Relaxed structures: GaSF

In GaSF, a fraction x of the Ga atoms was replaced by Al. Every composition used one cell of 12 atoms with 4 of these sites, and the atoms and the lattice relaxed.

GaSF (P3m1), relaxed in vdW-DF-cx (VASP):
{"group": "P3m1", "cell": {"a": 3.629, "c": 5.134}, "sites": [["F", "1a", 0, 0, 0.3442], ["Ga", "1a", 0, 0, 0.9986], ["S", "1b", "1/3", "2/3", 0.8133]]}

GaSF (P3m1), relaxed in r2SCAN+rVV10 (our DFT code):
{"group": "P3m1", "cell": {"a": 3.634, "c": 4.999}, "sites": [["F", "1a", 0, 0, 0.3475], ["Ga", "1a", 0, 0, 0.9959], ["S", "1c", "2/3", "1/3", 0.8127]]}

GaSF (P3m1), relaxed in vdW-DF-C09 (SIESTA):
{"group": "P3m1", "cell": {"a": 3.642, "c": 5.011}, "sites": [["F", "1a", 0, 0, 0.3563], ["Ga", "1a", 0, 0, 0.9985], ["S", "1c", "2/3", "1/3", 0.8013]]}

AlGaS2F2 (Pm), relaxed in vdW-DF-cx (VASP):
{"group": "Pm", "cell": {"a": 5.159, "b": 3.619, "c": 6.26, "beta": 90.05}, "sites": [["Al", "1a", 0.0096, 0, 0.9998], ["F", "1a", 0.333, 0, 0.9992], ["F", "1b", 0.339, 0.5, 0.5012], ["Ga", "1b", 0.9945, 0.5, 0.5003], ["S", "1a", 0.8144, 0, 0.6708], ["S", "1b", 0.8218, 0.5, 0.162]]}

AlGaS2F2 (Pm), relaxed in r2SCAN+rVV10 (our DFT code):
{"group": "Pm", "cell": {"a": 5.013, "b": 3.624, "c": 6.269, "beta": 90.03}, "sites": [["Al", "1b", 0.0068, 0.5, 0], ["F", "1a", 0.343, 0, 0.5008], ["F", "1b", 0.3358, 0.5, 0.9995], ["Ga", "1a", 0.9918, 0, 0.5002], ["S", "1a", 0.8209, 0, 0.1622], ["S", "1b", 0.8139, 0.5, 0.6707]]}

AlGaS2F2 (Pm), relaxed in vdW-DF-C09 (SIESTA):
{"group": "Pm", "cell": {"a": 5.033, "b": 3.62, "c": 6.264, "beta": 90.05}, "sites": [["Al", "1a", 0.0073, 0, 0], ["F", "1a", 0.3437, 0, 0.9994], ["F", "1b", 0.3528, 0.5, 0.5003], ["Ga", "1b", 0.9963, 0.5, 0.5006], ["S", "1a", 0.8027, 0, 0.6708], ["S", "1b", 0.8095, 0.5, 0.1623]]}

AlSF (P3m1), relaxed in vdW-DF-cx (VASP):
{"group": "P3m1", "cell": {"a": 3.607, "c": 5.167}, "sites": [["Al", "1a", 0, 0, 0.0052], ["F", "1a", 0, 0, 0.3285], ["S", "1b", "1/3", "2/3", 0.8224]]}

AlSF (P3m1), relaxed in r2SCAN+rVV10 (our DFT code):
{"group": "P3m1", "cell": {"a": 3.613, "c": 5.021}, "sites": [["Al", "1a", 0, 0, 0.0027], ["F", "1a", 0, 0, 0.3316], ["S", "1b", "1/3", "2/3", 0.8218]]}
